Relaxed structures: Ni

In pure Ni, a fraction x of the Ni atoms was replaced by Co. Every composition used one cell of 8 atoms, and the atoms and the lattice relaxed.

CoNi (P4/mmm), spin-polarized, relaxed in PBEsol (VASP):
{"group": "P4/mmm", "cell": {"a": 2.423, "c": 3.529}, "sites": [["Co", "1a", 0, 0, 0], ["Ni", "1d", 0.5, 0.5, 0.5]]}
